Computed properties of Y3Sn6N11 (P4bm)

This crystal was derived from Y3Ge6N11 (P4bm) by replacing Ge by Sn.

How was it computed?
We optimised the atoms and lattice with plane-wave PBEsol in VASP, keeping the symmetry. We then ran the hybrid HSE06@PBE (GPAW) on the result. For comparison we relaxed it with the machine-learned potential PET-OMAD-S.

Computing times, on virtual CPUs of a shared server
Method | k-points | One run
PBEsol (VASP) | 2×2×5 | not given
r2SCAN (VASP) | 2×2×5 | not given
HSE06@PBE (GPAW) | 1×1×3 | 2.2 min on 16 CPUs
PET-OMAD-S | n/a | under 1 s on 1 CPU
One run is the wall time to compute the 40-atom cell from scratch, at fixed geometry with those k-points, plus any analysis of its bands, orbitals and charges, which differs between methods.

A machine-learned potential finds that this structure, once disturbed, distorts and gains at least 90 meV per atom.

Where are the atoms?
{"space_group": "P4bm (No. 100)", "abc_angstrom": [10.744, 10.744, 5.533], "angles": [90, 90, 90], "sites": [["N", "8d", 0.091, 0.1804, 0.7062], ["N", "8d", 0.1965, 0.0978, 0.1523], ["N", "4c", 0.3814, 0.1186, 0.6617], ["N", "2b", 0, 0.5, 0.1722], ["Sn", "8d", 0.2138, 0.0685, 0.5198], ["Sn", "4c", 0.3802, 0.1198, 0.031], ["Y", "4c", 0.1857, 0.3143, 0.9685], ["Y", "2a", 0, 0, 0.9604]]}

What is known of its stability?
At 0 K, PET-OMAD-S finds it unstable, with imaginary vibration at the zone centre (down to 233i cm⁻¹).

What does the calculation predict?
Method | Band gap (eV) | Formation energy (eV/atom) | Volume per atom (Å³) | Harmonic-mean electron mass (m_e)
PBEsol | 0.87 | −0.228 | 15.97 | 0.187
HSE06@PBE | 1.97 | n/a | n/a | n/a
PET-OMAD-S | n/a | −0.222 | 15.99 | n/a

In PBEsol the gap is nearly direct; the valence edge is mainly N p. Local-orbital PBE in the program CP2K disagrees on the volume per atom, giving 17.82 Å³.